Crystal record: Si2Te3O (Cm)

This crystal was built from SiSe2 (Ibam) by replacing 75% of the Se by Te in an ordered pattern, then replacing Se by O.

We optimised the atoms and lattice with plane-wave r2SCAN+D3(BJ) in VASP, keeping the symmetry. For comparison we relaxed it with the hybrid HSE06+D3 (VASP) and rev-vdW-DF2 (VASP).

Computing times, on virtual CPUs of a shared AMD EPYC server
Method | k-points | One run
r2SCAN+D3(BJ) (VASP) | 6×6×6 | not given
r2SCAN+D3(BJ) (GPAW) | 6×6×6 | 6.8 min on 8 CPUs
rev-vdW-DF2 (VASP) | 6×6×6 | not given
SCAN+rVV10 (VASP) | 6×6×6 | not given
HSE06+D3 (VASP) | 3×3×3 | not given
r2SCANh (VASP) | 3×3×3 | not given
One run is the wall time to compute the 6-atom cell from scratch, at fixed geometry with those k-points, plus any analysis of its bands, orbitals and charges, which differs between methods. Semilocal runs correct the energies, forces and stresses of HSE06+D3 (VASP) for a coarse k-mesh, and a single run's time leaves them out.

An atom moved by 0.9 Å as the cell relaxed, so its bonds may not be those that it was built with. The cell's proportions changed by 42% as it relaxed. Spin-orbit coupling is left out of the properties listed below, though the crystal holds Te. HSE06+D3 (VASP): In tests on layered crystals, this functional mostly had a layer's own lattice within 1%, but put the layers 2 to 3% too far apart. The HSE06+D3 k-mesh is coarse, which can put its gap about 0.05 eV off.

The crystal is monoclinic (Cm). Its primitive cell in JSON:
{"lattice_angstrom": [[-3.2303, 6.0104, 2.9019], [3.2303, -6.0104, 2.9019], [2.6073, 5.5823, -2.9019]], "species": ["Si", "Si", "Te", "Te", "Te", "O"], "fractional": [[0.7738, 0.758, 0.9934], [0.2354, 0.2196, 0.9934], [0.6502, 0.6975, 0.3477], [0.3907, 0.207, 0.5977], [0.8908, 0.2477, 0.1385], [0.0591, 0.8702, 0.9293]]}

Band gap (eV): r2SCAN+D3(BJ) gives 1.06, HSE06+D3 gives 1.86, rev-vdW-DF2 gives 0.52
Formation energy (eV/atom): r2SCAN+D3(BJ) gives −0.614, rev-vdW-DF2 gives −0.535
Volume per atom (Å³): r2SCAN+D3(BJ) gives 32.60, HSE06+D3 gives 34.24, rev-vdW-DF2 gives 31.90
Bulk modulus (GPa): rev-vdW-DF2 gives 12

In r2SCAN+D3(BJ) the gap is indirect; the valence edge is mainly Te p; the conduction edge is mainly Te p and Si s.

At 0 K, rev-vdW-DF2 finds no imaginary vibration at the zone centre.